Relaxed structures: Ti3V2CN4

A uniaxial stress strained Ti3V2CN4 along [11-20]. Positive strain is tensile. Indices refer to the conventional cell of the ordered crystal (R-3m). The atoms and the rest of the lattice relaxed, so that the only stress is the imposed one.

Ti3V2CN4 (R-3m), -2.4% uniaxial strain along [11-20], relaxed in LDA (VASP):
{"group": "C2/m", "cell": {"a": 5.091, "b": 2.856, "c": 12.121, "beta": 97.69}, "sites": [["C", "2d", 0, 0.5, 0.5], ["N", "4i", 0.1021, 0, 0.3046], ["N", "4i", 0.201, 0.5, 0.1021], ["Ti", "2a", 0, 0, 0], ["Ti", "4i", 0.0986, 0.5, 0.7969], ["V", "4i", 0.1993, 0, 0.5947]]}

Ti3V2CN4 (R-3m), -1.2% uniaxial strain along [11-20], relaxed in LDA (VASP):
{"group": "C2/m", "cell": {"a": 5.078, "b": 2.891, "c": 12.082, "beta": 97.88}, "sites": [["C", "2d", 0, 0.5, 0.5], ["N", "4i", 0.1018, 0, 0.3045], ["N", "4i", 0.2009, 0.5, 0.1022], ["Ti", "2a", 0, 0, 0], ["Ti", "4i", 0.0987, 0.5, 0.7969], ["V", "4i", 0.1986, 0, 0.5944]]}

Ti3V2CN4 (R-3m), +1.2% uniaxial strain along [11-20], relaxed in LDA (VASP):
{"group": "C2/m", "cell": {"a": 5.055, "b": 2.961, "c": 12.004, "beta": 98.22}, "sites": [["C", "2d", 0, 0.5, 0.5], ["N", "4i", 0.1012, 0, 0.3044], ["N", "4i", 0.2007, 0.5, 0.1023], ["Ti", "2a", 0, 0, 0], ["Ti", "4i", 0.099, 0.5, 0.7968], ["V", "4i", 0.1975, 0, 0.5941]]}

Ti3V2CN4 (R-3m), +2.4% uniaxial strain along [11-20], relaxed in LDA (VASP):
{"group": "C2/m", "cell": {"a": 5.046, "b": 2.996, "c": 11.968, "beta": 98.32}, "sites": [["C", "2d", 0, 0.5, 0.5], ["N", "4i", 0.1006, 0, 0.3042], ["N", "4i", 0.2004, 0.5, 0.1024], ["Ti", "2a", 0, 0, 0], ["Ti", "4i", 0.0999, 0.5, 0.7968], ["V", "4i", 0.1967, 0, 0.5941]]}

Ti3V2CN4 (R-3m), +2.4% uniaxial strain along [11-20], other dimensions held, relaxed in LDA (VASP):
{"group": "C2/m", "cell": {"a": 5.067, "b": 2.996, "c": 12.042, "beta": 98.06}, "sites": [["C", "2d", 0, 0.5, 0.5], ["N", "4i", 0.1009, 0, 0.3042], ["N", "4i", 0.2005, 0.5, 0.1023], ["Ti", "2a", 0, 0, 0], ["Ti", "4i", 0.0995, 0.5, 0.7968], ["V", "4i", 0.1964, 0, 0.5938]]}
